Relaxed structures: TaTiN2

The Ti and Ta atoms of TaTiN2 were arranged in different patterns on the sites that they share. All patterns used one cell of 16 atoms with 8 of these sites, and the atoms and the lattice relaxed.

TaTiN2 (Cm), Imm2 order with 62% unlike pairs, relaxed in PBE:
{"group": "Cm", "cell": {"a": 5.854, "b": 11.199, "c": 2.929, "beta": 120.0}, "sites": [["N", "2a", 0.3325, 0, 0.3327], ["N", "2a", 0.334, 0.5, 0.3341], ["N", "4b", 0.3332, 0.2502, 0.3333], ["Ta", "4b", 0.0038, 0.1271, 0.0037], ["Ti", "4b", 0.4963, 0.1224, 0.9962]]}

TaTiN2 (Imm2), Imm2 order with 75% unlike pairs, relaxed in PBE:
{"group": "Imm2", "cell": {"a": 2.929, "b": 5.596, "c": 5.065}, "sites": [["N", "4d", 0, 0.2484, 0.3319], ["Ta", "2b", 0, 0.5, 0.001], ["Ti", "2a", 0, 0, 0.9966]]}

TaTiN2 (Pmm2), spin-polarized, relaxed in PBE:
{"group": "Pmm2", "cell": {"a": 2.806, "b": 2.925, "c": 5.073}, "sites": [["N", "1a", 0, 0, 0.3312], ["N", "1b", 0, 0.5, 0.8337], ["Ta", "1d", 0.5, 0.5, 0.5052], ["Ti", "1c", 0.5, 0, 0.9952]]}

TaTiN2 (P-6m2), spin-polarized, relaxed in PBE:
{"group": "P-6m2", "cell": {"a": 2.934, "c": 5.6}, "sites": [["N", "2g", 0, 0, 0.2474], ["Ta", "1f", "2/3", "1/3", 0.5], ["Ti", "1e", "2/3", "1/3", 0]]}
